Relaxed structures: CdSnO3

The crystal structure of CdSnO3 was changed from R-3 to R-3c or R3c. The composition was held, and the atoms and the lattice relaxed within each structure's symmetry.

CdSnO3 (R-3), relaxed in r2SCAN+rVV10 (our DFT code):
{"group": "R-3", "cell": {"a": 5.465, "c": 14.919}, "sites": [["Cd", "6c", 0, 0, 0.134], ["O", "18f", 0.0205, 0.385, 0.9231], ["Sn", "6c", 0, 0, 0.3462]]}

CdSnO3 (R-3c), unstable to distortion according to a learned potential, relaxed in r2SCAN+rVV10 (our DFT code):
{"group": "R-3c", "cell": {"a": 5.544, "c": 13.745}, "sites": [["Cd", "6a", 0, 0, 0.25], ["O", "18e", 0, 0.3923, 0.25], ["Sn", "6b", 0, 0, 0]]}

CdSnO3 (R3c), relaxed in r2SCAN+rVV10 (our DFT code):
{"group": "R3c", "cell": {"a": 5.521, "c": 13.946}, "sites": [["Cd", "6a", 0, 0, 0.0026], ["O", "18b", 0.0133, 0.3983, 0.0319], ["Sn", "6a", 0, 0, 0.2728]]}

CdSnO3 (R3c), relaxed in WC (SIESTA):
{"group": "R3c", "cell": {"a": 5.592, "c": 14.114}, "sites": [["Cd", "6a", 0, 0, 0.4988], ["O", "18b", 0.0203, 0.3957, 0.034], ["Sn", "6a", 0, 0, 0.2703]]}
